Relaxed structures: NiSi

Biaxial strain was applied to NiSi in the (100) plane. Positive strain is tensile. The atoms and the rest of the lattice relaxed, so that the only stress is the imposed one.

NiSi (Pnma), -0.5% biaxial strain in the (100) plane, relaxed in PBE (VASP):
{"group": "Pnma", "cell": {"a": 5.211, "b": 3.334, "c": 5.595}, "sites": [["Ni", "4c", 0.0082, 0.25, 0.8124], ["Si", "4c", 0.1792, 0.25, 0.4173]]}

NiSi (Pnma), -1% biaxial strain in the (100) plane, relaxed in PBE (VASP):
{"group": "Pnma", "cell": {"a": 5.232, "b": 3.317, "c": 5.566}, "sites": [["Ni", "4c", 0.0084, 0.25, 0.813], ["Si", "4c", 0.179, 0.25, 0.4175]]}

NiSi (Pnma), -1.5% biaxial strain in the (100) plane, relaxed in PBE (VASP):
{"group": "Pnma", "cell": {"a": 5.256, "b": 3.3, "c": 5.538}, "sites": [["Ni", "4c", 0.0085, 0.25, 0.8136], ["Si", "4c", 0.1788, 0.25, 0.4178]]}

NiSi (Pnma), -1.5% biaxial strain in the (100) plane, other dimensions held, relaxed in PBE (VASP):
{"group": "Pnma", "cell": {"a": 5.19, "b": 3.3, "c": 5.538}, "sites": [["Ni", "4c", 0.0091, 0.25, 0.8136], ["Si", "4c", 0.1782, 0.25, 0.4171]]}
